Magnetic moments of Nb10FeBi4Sb (I422)

The starting structure is that of Hf10VSb5 (I422), with V replaced by Fe, the Sb on one of its sites replaced by Bi, and Hf replaced by Nb.

VASP relaxed the atoms and the lattice in PBE, with PBE PAW potentials (Fe_pv, Nb_pv, Sb, Bi), a 520 eV cutoff, Gaussian smearing of 0.1 eV and 5×5×5 k-points along the computed cell's own vectors. The spins are collinear and spin–orbit coupling is left out, so no moment has an orbital part. An atom's moment is the part within a sphere round it, so the atoms' moments needn't add up to the cell's. In a test, such moments on V to Ni lay typically 0.2 to 0.4 μB from measured ordered moments.

Computing times, on virtual CPUs of a shared Intel Xeon server
Method | k-points | Work | Runs | Total CPU time
PBE (VASP) | 5×5×5 | 1 cell of 16 atoms, relaxed | 3 | 75 min
A total includes any relaxation, mostly from another method's geometry, and further runs for band edges, spin states, other properties or references, whose cells and meshes can differ.

The PBE formation energy is against the pure elements, each relaxed by the same method, and has no fitted corrections. In a test on known compounds, such values lay typically 0.05 eV per atom from measured enthalpies, and over 0.18 in one case of ten.

Property | Method and value
Net spin moment of the 16-atom cell | PBE gives 2.51 μB
Formation energy | PBE gives 0.092 eV/atom
Volume | PBE gives 19.75 Å³ per atom

In PBE the state given has parallel spins, and no gap or one of under 0.1 eV. Its spins started with sizes of 3 μB on Fe. The crystal was relaxed from a start with parallel spins. No other order was tried, so the true one is left open. The relaxation kept the symmetry of the atoms and their starting spins. Any distortions of under 0.02 Å were then averaged out.

As the formation energy is positive, the crystal is unstable against its elements in this method.

The crystal is tetragonal (I422). Its 16-atom cell in POSCAR format:
Nb10FeBi4Sb
1.0
-5.4404 5.4404 2.6696
5.4404 -5.4404 2.6696
5.4404 5.4404 -2.6696
Fe Nb Sb Bi
1 10 1 4
Direct
0.5 0.5 0
0.3336 0.4827 0.2863
0.1964 0.0474 0.7137
0.8036 0.5173 0.8509
0.6664 0.9526 0.1491
0.0474 0.3336 0.8509
0.4827 0.1964 0.1491
0.9526 0.8036 0.2863
0.5173 0.6664 0.7137
0.5 0 0.5
0 0.5 0.5
0 0 0
0.9198 0.0802 0.5
0.5802 0.4198 0.5
0.4198 0.9198 0.8395
0.0802 0.5802 0.1605

Spin moments in μB, in the same order of atoms:
PBE: 2.14 0.03 0.03 0.03 0.03 0.03 0.03 0.03 0.03 0.01 0.01 0.00 0.00 0.00 0.00 0.00